Computed properties of In3BN4 (P3m1)

In3BN4 was derived from In3GaN4 (P3m1; itself made from InN by substitution) by replacing Ga by B.

Method
The geometry is from PBE (Quantum ESPRESSO, 50 Ry cutoff) under symmetry constraints. Single-point runs followed with the hybrid HSEsol (VASP). Values from the machine-learned potential SevenNet-0 and SCAN (VASP) follow a separate relaxation.

Computing times, on virtual CPUs of a shared server
Method | k-points | One run
PBE (Quantum ESPRESSO) | 9×9×3 | 2.2 min on 2 CPUs
SCAN (VASP) | 9×9×3 | not given
HSEsol (VASP) | 5×5×2 | not given
SevenNet-0 | n/a | under 1 s on 1 CPU
One run is the wall time to compute the 8-atom cell from scratch, at fixed geometry with those k-points, plus any analysis of its bands, orbitals and charges, which differs between methods.

A machine-learned potential finds that this structure, once disturbed, distorts and gains at least 322 meV per atom.

Properties
Property | Method and value
Band gap (eV) | PBE gives 0.06, HSEsol gives 0.96, SCAN gives 0.38
Formation energy (eV/atom) | PBE gives 0.254, SevenNet-0 gives 0.185, SCAN gives 0.089
Volume per atom (Å³) | PBE gives 13.56, SevenNet-0 gives 13.71, SCAN gives 13.25
Harmonic-mean electron mass (m_e) | SCAN gives 0.068
Harmonic-mean hole mass (m_e) | SCAN gives 0.17
Highest TO phonon at Γ (cm⁻¹) | PBE gives 1146, SevenNet-0 gives 1126

The PBE gap is so narrow that the bands may be crossed or inverted.

Stability
At 0 K, PBE finds it unstable, with imaginary vibration at the zone centre (down to 306i cm⁻¹). In PBE it is unstable against its elements.

Structure
The crystal is trigonal (P3m1). Its primitive cell in POSCAR format:
In3BN4
1.0
-3.3734 0 0
1.6867 -2.9215 0
0 0 11.0048
N B In
4 1 3
Direct
0.6667 0.3333 0.5294
0.3333 0.6667 0.8057
0.6667 0.3333 0.0791
0.3333 0.6667 0.3485
0.3333 0.6667 0.4809
0.6667 0.3333 0.7252
0.3333 0.6667 0.9988
0.6667 0.3333 0.2723

In has 4 N at 2.12 to 2.15 Å; B has 4 N at 1.46 to 2.02 Å.